Relaxed structures: ReSSe

In ReSSe, every Re atom was replaced by Mo, Ta or W. Each began in the structure of ReSSe, and the atoms and the lattice relaxed within its symmetry.

ReSSe (P63mc), unstable to distortion according to a learned potential, relaxed in PBE+D3(BJ) (GPAW):
{"group": "P6_3mc", "cell": {"a": 3.126, "c": 12.6}, "sites": [["Re", "2b", "1/3", "2/3", 0.7417], ["S", "2b", "1/3", "2/3", 0.1205], ["Se", "2b", "1/3", "2/3", 0.3878]]}
